Orthorhombic K2NiC2O6 from first principles

The starting structure is that of K2CuC2O6 (Fdd2), with Cu replaced by Ni.

VASP relaxed the atoms and the lattice in PBE+U, with PBE PAW potentials (C, O, K_sv, Ni_pv), a 520 eV cutoff, Gaussian smearing of 0.05 eV, U = 6.2 eV on Ni d and 4×4×4 k-points along the computed cell's own vectors. r2SCAN was run once at that geometry, with no U, from the same starting spins. The spins are collinear and spin–orbit coupling is left out, so no moment has an orbital part. An atom's moment is the part within a sphere round it, so the atoms' moments needn't add up to the cell's. In a test, such moments on V to Ni lay typically 0.2 to 0.4 μB from measured ordered moments. In a test, a search of spin orders like the one below ended with antiparallel spins for three in four known antiferromagnets, and with parallel ones for seven in eight ferromagnets.

Computing times, on virtual CPUs of a shared Intel Xeon server
Method | k-points | Work | Runs | Total CPU time
PBE+U (VASP) | 4×4×4 | 1 cell of 22 atoms, relaxed | 3 | 1.9 h
r2SCAN (VASP) | 4×4×4 | 1 cell of 22 atoms, fixed geometry | 1 | 69 min
A total includes any relaxation, mostly from another method's geometry, and further runs for band edges, spin states, other properties or references, whose cells and meshes can differ.

The PBE+U formation energy is against the pure elements, each relaxed by the same method but with no U on Ni. It includes the fitted corrections of Wang et al. (2021) that the Materials Project uses: −0.687 eV for each O and −2.541 eV for each Ni. In a test on known compounds, such values lay typically 0.05 eV per atom from measured enthalpies, and over 0.18 in one case of ten. It doesn't show whether the crystal is stable against other compounds.

The crystal is orthorhombic, Fdd2 (No. 43), with a = 11.718 Å, b = 17.258 Å, c = 6.787 Å. These and the sites are of the conventional cell, and the computed one has 22 atoms.

Element | Site | Position | Spin moment in PBE+U (μB) | Spin moment in r2SCAN (μB)
C | 16b | 0.1714, 0.1159, 0.0547 | 0.00 | 0.00
O | 16b | 0.1649, 0.1310, 0.2403 | 0.02 | 0.04
O | 16b | 0.0987, 0.2973, 0.2325 | 0.02 | 0.03
O | 16b | 0.0455, 0.4219, 0.1868 | 0.04 | 0.07
K | 16b | 0.1962, 0.0640, 0.5855 | 0.00 | 0.00
Ni | 8a | 0, 0, 0.9013 | 1.78 | 1.67

Net spin moment of the 22-atom cell: PBE+U gives 4.00 μB, r2SCAN gives 4.01 μB
Formation energy: PBE+U gives −1.914 eV/atom
Volume: PBE+U gives 15.60 Å³ per atom

In PBE+U the state given has parallel spins, and a gap at the computed k-points. Its spins started with sizes of 3 μB on Ni. The crystal was first relaxed from a start with parallel spins, and one other pattern of signs was then tried at that geometry. The first state is the one given. The other had antiparallel spins that cancel, and lay within 1 meV per atom of Ni of it, above or below. So small a difference leaves the true order open. The relaxation kept the symmetry of the atoms and their starting spins. Any distortions of under 0.02 Å were then averaged out.